Relaxed structures: In2Al2N3Sb

In In2Al2N3Sb, one N atom in 12 (site 3 of 6) was replaced by C, O or Si. All runs used one cell of 32 atoms, in which the atoms and the lattice relaxed.

In2Al2N3Sb (Pm), relaxed in r2SCAN:
{"group": "Pm", "cell": {"a": 6.376, "b": 3.506, "c": 11.903, "beta": 90.01}, "sites": [["Al", "1a", 0.7556, 0, 0.2166], ["Al", "1b", 0.337, 0.5, 0.751], ["Al", "1b", 0.4104, 0.5, 0.2926], ["Al", "1b", 0.6218, 0.5, 0.5407], ["In", "1a", 0.1687, 0, 0.9605], ["In", "1a", 0.2198, 0, 0.5212], ["In", "1a", 0.8241, 0, 0.7455], ["In", "1b", 0.6501, 0.5, 0.987], ["N", "1a", 0.1996, 0, 0.7065], ["N", "1a", 0.8261, 0, 0.9297], ["N", "1b", 0.3404, 0.5, 0.9074], ["N", "1b", 0.3828, 0.5, 0.4521], ["N", "1b", 0.6233, 0.5, 0.6953], ["N", "1b", 0.643, 0.5, 0.1875], ["Sb", "1a", 0.1627, 0, 0.1915], ["Sb", "1a", 0.8345, 0, 0.4347]]}

In2Al2N3Sb (Pm), relaxed in PBEsol:
{"group": "Pm", "cell": {"a": 6.37, "b": 3.457, "c": 11.972, "beta": 90.06}, "sites": [["Al", "1a", 0.3381, 0, 0.2487], ["Al", "1a", 0.4135, 0, 0.7035], ["Al", "1a", 0.623, 0, 0.4575], ["Al", "1b", 0.748, 0.5, 0.7884], ["In", "1a", 0.6513, 0, 0.014], ["In", "1b", 0.1699, 0.5, 0.0376], ["In", "1b", 0.2174, 0.5, 0.477], ["In", "1b", 0.8295, 0.5, 0.2536], ["N", "1a", 0.3426, 0, 0.0926], ["N", "1a", 0.3833, 0, 0.5457], ["N", "1a", 0.6268, 0, 0.3037], ["N", "1a", 0.6338, 0, 0.8152], ["N", "1b", 0.1996, 0.5, 0.2935], ["N", "1b", 0.8302, 0.5, 0.0709], ["Sb", "1b", 0.1567, 0.5, 0.8076], ["Sb", "1b", 0.8364, 0.5, 0.5706]]}

C substituting for N (site 3 of 6) in In2Al2N3Sb (Pm), 1 in 12, relaxed in r2SCAN:
32
Lattice="0 -6.9619 0 6.3897 -3.481 -0.0062 -0.0118 3.481 11.9662" pbc="T T T"
N 2.282 -5.221 2.24
N 2.289 -1.74 2.224
Sb 5.335 -6.97 2.272
Sb 5.335 -3.473 2.272
Al 1.54 -6.969 2.558
Al 1.54 -3.473 2.558
Al 3.755 -5.221 3.502
Al 3.737 -1.74 3.525
Sb 1.027 -3.459 5.148
Sb 1.027 -0.022 5.148
N 3.926 -5.221 5.385
N 3.928 -1.74 5.423
In 4.979 -6.951 6.263
In 4.979 -3.491 6.263
Al 2.399 -5.221 6.446
Al 2.41 -1.74 6.492
C 2.343 -5.221 8.343
N 2.4 -1.74 8.322
N 5.138 -6.961 8.464
N 5.138 -3.482 8.464
In 1.125 -3.508 8.931
In 1.125 0.027 8.931
Al 4.228 -5.221 8.996
Al 4.229 -1.74 8.983
N 4.243 -5.221 10.871
N 4.209 -1.74 10.851
N 1.102 -3.467 11.164
N 1.102 -0.014 11.164
In 5.322 -3.478 11.488
In 5.322 -0.003 11.488
In 2.243 -1.74 11.805
In 2.25 1.74 11.751

C substituting for N (site 3 of 6) in In2Al2N3Sb (Pm), 1 in 12, relaxed in PBEsol:
32
Lattice="0 -6.9041 0 6.3678 -3.452 -0.0051 -0.0097 3.452 11.9951" pbc="T T T"
N 2.297 -5.178 2.208
N 2.303 -1.726 2.187
Sb 5.319 -6.916 2.293
Sb 5.319 -3.44 2.293
Al 1.553 -6.911 2.504
Al 1.553 -3.445 2.504
Al 3.712 -5.178 3.541
Al 3.685 -1.726 3.568
Sb 1.037 -3.427 5.116
Sb 1.037 -0.025 5.116
N 3.923 -5.178 5.419
N 3.926 -1.726 5.458
In 4.983 -6.894 6.287
In 4.983 -3.463 6.287
Al 2.393 -5.178 6.484
Al 2.405 -1.726 6.532
C 2.321 -5.178 8.383
N 2.379 -1.726 8.364
N 5.132 -6.902 8.484
N 5.132 -3.454 8.484
Al 4.217 -5.178 9.018
In 1.098 -3.477 8.962
Al 4.221 -1.726 9.007
In 1.098 0.025 8.962
N 4.227 -5.178 10.9
N 4.197 -1.726 10.883
N 1.086 -3.438 11.193
N 1.086 -0.014 11.193
In 5.301 -3.449 11.542
In 5.301 -0.003 11.542
In 2.237 -1.726 11.824
In 2.242 1.726 11.771

O substituting for N (site 3 of 6) in In2Al2N3Sb (Pm), 1 in 12, relaxed in r2SCAN:
32
Lattice="0 -6.8543 0 6.5732 -3.4272 -0.019 -0.0348 3.4272 11.9023" pbc="T T T"
Sb 5.543 -6.894 2.257
N 2.382 -5.141 2.256
Sb 5.543 -3.387 2.257
N 2.366 -1.714 2.265
Al 1.591 -6.846 2.598
Al 1.591 -3.435 2.598
Al 3.907 -5.141 3.416
Al 3.83 -1.714 3.528
Sb 1.022 -3.424 5.201
Sb 1.022 -0.003 5.201
N 4.081 -5.141 5.278
N 3.965 -1.714 5.423
In 5.104 -6.862 6.231
In 5.104 -3.419 6.231
Al 2.571 -5.141 6.323
Al 2.443 -1.714 6.524
O 2.989 -5.141 7.978
N 5.188 -6.878 8.415
N 5.188 -3.404 8.415
N 2.364 -1.714 8.352
Al 4.469 -5.141 8.904
In 1.001 -3.641 8.862
Al 4.24 -1.714 8.947
In 1.001 0.214 8.862
N 4.263 -5.141 10.771
N 4.26 -1.714 10.818
N 1.064 -3.43 11.109
N 1.064 0.003 11.109
In 5.426 -3.428 11.406
In 5.426 0.001 11.406
In 2.242 -1.714 11.66
In 2.26 1.714 11.714

O substituting for N (site 3 of 6) in In2Al2N3Sb (Pm), 1 in 12, relaxed in PBEsol:
32
Lattice="0 -6.7993 0 6.5562 -3.3997 -0.0041 -0.0076 3.3997 11.9091" pbc="T T T"
N 2.395 -5.099 2.214
N 2.383 -1.7 2.215
Sb 5.532 -6.831 2.292
Sb 5.532 -3.368 2.292
Al 1.605 -6.793 2.535
Al 1.605 -3.405 2.535
Al 3.853 -5.099 3.468
Al 3.789 -1.7 3.549
Sb 1.033 -3.396 5.159
Sb 1.033 -0.004 5.159
N 4.049 -5.099 5.334
N 3.966 -1.7 5.44
In 5.109 -6.805 6.241
In 5.109 -3.394 6.241
Al 2.543 -5.099 6.408
Al 2.454 -1.7 6.548
O 2.96 -5.099 8.076
N 5.203 -6.824 8.416
N 5.203 -3.375 8.416
N 2.372 -1.7 8.378
Al 4.495 -5.099 8.934
In 1.013 -3.59 8.865
In 1.013 0.19 8.865
Al 4.263 -1.7 8.958
N 4.304 -5.099 10.804
N 4.283 -1.7 10.836
N 1.09 -3.406 11.109
N 1.09 0.007 11.109
In 5.453 -3.394 11.453
In 5.453 -0.005 11.453
In 2.274 -1.7 11.672
In 2.3 1.7 11.711

Si substituting for N (site 3 of 6) in In2Al2N3Sb (Pm), 1 in 12, relaxed in r2SCAN:
32
Lattice="0 -6.9162 0 6.5662 -3.4581 0.0367 0.068 3.4581 12.3585" pbc="T T T"
Sb 5.669 -6.953 2.384
Sb 5.669 -3.421 2.384
N 2.491 -5.187 2.468
N 2.534 -1.729 2.627
Al 1.739 -6.949 2.742
Al 1.739 -3.425 2.742
Al 4.045 -5.187 3.589
Al 3.998 -1.729 3.775
Sb 1.025 -3.36 5.328
Sb 1.025 -0.098 5.328
N 4.154 -5.187 5.471
N 4.092 -1.729 5.676
Al 2.532 -5.187 6.329
In 5.141 -6.899 6.544
In 5.141 -3.475 6.544
Al 2.552 -1.729 6.742
Si 2.291 -5.187 8.639
N 2.57 -1.729 8.561
N 5.234 -6.904 8.748
N 5.234 -3.47 8.748
In 0.926 -3.244 9.264
Al 4.327 -1.729 9.331
In 0.926 -0.214 9.264
Al 4.577 -5.187 9.378
N 4.348 -1.729 11.237
N 4.508 -5.187 11.255
N 1.113 -3.393 11.526
N 1.113 -0.065 11.526
In 2.326 1.729 11.542
In 5.496 -3.434 11.997
In 5.496 -0.024 11.997
In 2.327 -1.729 12.201

Si substituting for N (site 3 of 6) in In2Al2N3Sb (Pm), 1 in 12, relaxed in PBEsol:
32
Lattice="0 -6.8392 0 6.5645 -3.4196 0.0462 0.0859 3.4196 12.3666" pbc="T T T"
Sb 5.687 -6.884 2.395
N 2.528 -5.129 2.419
Sb 5.687 -3.375 2.395
N 2.575 -1.71 2.568
Al 1.772 -6.869 2.669
Al 1.772 -3.39 2.669
Al 4.032 -5.129 3.616
Al 3.974 -1.71 3.808
Sb 1.034 -3.311 5.283
Sb 1.034 -0.109 5.283
N 4.176 -5.129 5.494
N 4.105 -1.71 5.703
Al 2.549 -5.129 6.355
In 5.165 -6.82 6.569
In 5.165 -3.439 6.569
Al 2.565 -1.71 6.778
N 2.569 -1.71 8.596
Si 2.301 -5.129 8.661
N 5.242 -6.837 8.764
N 5.242 -3.422 8.764
In 0.914 -3.207 9.292
In 0.914 -0.212 9.292
Al 4.588 -5.129 9.4
Al 4.335 -1.71 9.351
N 4.502 -5.129 11.282
N 4.349 -1.71 11.262
N 1.109 -3.357 11.547
N 1.109 -0.063 11.547
In 2.333 1.71 11.595
In 5.501 -3.394 12.027
In 5.501 -0.026 12.027
In 2.338 -1.71 12.22
